Crystal record: Na2LiLu3Rh3Sb3 (Imm2)

Na2LiLu3Rh3Sb3 was modelled from LiScRhSb (F-43m) by replacing Sc by Lu, then replacing 66.7% of the Li by Na in an ordered pattern.

Structure relaxed by r2SCAN in our DFT code. Also run on that structure: the hybrid HSE06 (VASP) and TASK (VASP). Relaxed separately: PBEsol (our DFT code).

Computing times, on virtual CPUs of a shared AMD EPYC server
Method | k-points | One run
r2SCAN (our DFT code) | 5×5×5 | 2.2 min on 1 CPU
PBEsol (our DFT code) | 5×5×5 | 94 s on 1 CPU
TASK (VASP) | 5×5×5 | not given
HSE06 (VASP) | 3×3×3 | not given
One run is the wall time to compute the 12-atom cell from scratch, at fixed geometry with those k-points, plus any analysis of its bands, orbitals and charges, which differs between methods.

Spin-orbit coupling is left out of the properties listed below, though the crystal holds Sb. TASK is a meta-GGA for band gaps, whose exchange depends strongly on the kinetic energy density, with LDA correlation.

Property | r2SCAN | HSE06 | PBEsol | TASK
Band gap (eV) | 0.43 | 0.59 | 0.20 | 0.64
Formation energy (eV/atom) | −0.728 | n/a | −0.641 | n/a
Volume per atom (Å³) | 18.43 | n/a | 18.05 | n/a
Bulk modulus (GPa) | 100 | n/a | 101 | n/a
Harmonic-mean electron mass (m_e) | 0.241 | n/a | n/a | 0.278
Harmonic-mean hole mass (m_e) | 0.17 | n/a | n/a | 0.14

In r2SCAN the valence edge is mainly Lu d; the conduction edge is mainly Sb s and Lu s. The machine-learned potential SevenNet-0 has no result, as it relaxes the crystal to another structure.

At 0 K, PBEsol finds no imaginary vibration at the zone centre. Its r2SCAN energy of mixing from LiLuRhSb and NaLuRhSb in the F-43m structure is +4 meV/atom.

The crystal is orthorhombic (Imm2). Its primitive cell in extended XYZ format, in Å:
12
Lattice="0 -3.3253 3.3253 -6.6666 0 0 3.3333 -6.6501 -3.3248" pbc="T T T"
Na 3.333 -6.65 -3.325
Na -3.334 -3.325 0
Li 0.002 -6.65 0
Lu -1.648 -8.288 -1.638
Lu -1.648 -5.012 1.638
Lu 1.633 -4.988 -1.662
Rh -0.001 -3.337 -0.012
Rh -3.326 -6.65 0
Rh -0.001 -6.638 -3.313
Sb -1.611 -4.988 -1.662
Sb 1.634 -8.278 -1.628
Sb -5.033 -5.022 1.628